Relaxed structures: Ag2Co2AlGaO6

Biaxial strain was applied to Ag2Co2AlGaO6 in the (001) plane. Positive strain is tensile. Indices refer to the conventional cell of the ordered crystal (Pmm2). The atoms and the rest of the lattice relaxed, so that the only stress is the imposed one.

Ag2Co2AlGaO6 (Pmm2), -1.2% biaxial strain in the (001) plane, spin-polarized, not the ground state, relaxed in PBE:
{"group": "Pmm2", "cell": {"a": 3.313, "b": 3.799, "c": 10.978}, "sites": [["Ag", "1b", 0, 0.5, 0.1586], ["Ag", "1c", 0.5, 0, 0.6504], ["Al", "1c", 0.5, 0, 0.3489], ["Co", "1b", 0, 0.5, 0.5], ["Co", "1c", 0.5, 0, 0.011], ["Ga", "1b", 0, 0.5, 0.848], ["O", "1a", 0, 0, 0.422], ["O", "1a", 0, 0, 0.8861], ["O", "1b", 0, 0.5, 0.6747], ["O", "1c", 0.5, 0, 0.1842], ["O", "1d", 0.5, 0.5, 0.3766], ["O", "1d", 0.5, 0.5, 0.9394]]}

Ag2Co2AlGaO6 (Pmm2), +1.2% biaxial strain in the (001) plane, spin-polarized, not the ground state, relaxed in PBE:
{"group": "Pmm2", "cell": {"a": 3.394, "b": 3.891, "c": 10.753}, "sites": [["Ag", "1b", 0, 0.5, 0.1614], ["Ag", "1c", 0.5, 0, 0.6524], ["Al", "1c", 0.5, 0, 0.3499], ["Co", "1b", 0, 0.5, 0.4968], ["Co", "1c", 0.5, 0, 0.0072], ["Ga", "1b", 0, 0.5, 0.8497], ["O", "1a", 0, 0, 0.4186], ["O", "1a", 0, 0, 0.8909], ["O", "1b", 0, 0.5, 0.6738], ["O", "1c", 0.5, 0, 0.1827], ["O", "1d", 0.5, 0.5, 0.3801], ["O", "1d", 0.5, 0.5, 0.9365]]}

Ag2Co2AlGaO6 (Pmm2), +2.4% biaxial strain in the (001) plane, spin-polarized, not the ground state, relaxed in PBE:
{"group": "Pmm2", "cell": {"a": 3.434, "b": 3.938, "c": 10.638}, "sites": [["Ag", "1b", 0, 0.5, 0.1611], ["Ag", "1c", 0.5, 0, 0.6548], ["Al", "1c", 0.5, 0, 0.3508], ["Co", "1b", 0, 0.5, 0.4941], ["Co", "1c", 0.5, 0, 0.0048], ["Ga", "1b", 0, 0.5, 0.8502], ["O", "1a", 0, 0, 0.4172], ["O", "1a", 0, 0, 0.8932], ["O", "1b", 0, 0.5, 0.6729], ["O", "1c", 0.5, 0, 0.1824], ["O", "1d", 0.5, 0.5, 0.3837], ["O", "1d", 0.5, 0.5, 0.935]]}

Ag2Co2AlGaO6 (Pmm2), +2.4% biaxial strain in the (001) plane, other dimensions held, spin-polarized, not the ground state, relaxed in PBE:
{"group": "Pmm2", "cell": {"a": 3.434, "b": 3.938, "c": 10.878}, "sites": [["Ag", "1b", 0, 0.5, 0.1617], ["Ag", "1c", 0.5, 0, 0.6516], ["Al", "1c", 0.5, 0, 0.3492], ["Co", "1b", 0, 0.5, 0.4962], ["Co", "1c", 0.5, 0, 0.0063], ["Ga", "1b", 0, 0.5, 0.8498], ["O", "1a", 0, 0, 0.4162], ["O", "1a", 0, 0, 0.895], ["O", "1b", 0, 0.5, 0.674], ["O", "1c", 0.5, 0, 0.1824], ["O", "1d", 0.5, 0.5, 0.3831], ["O", "1d", 0.5, 0.5, 0.9347]]}
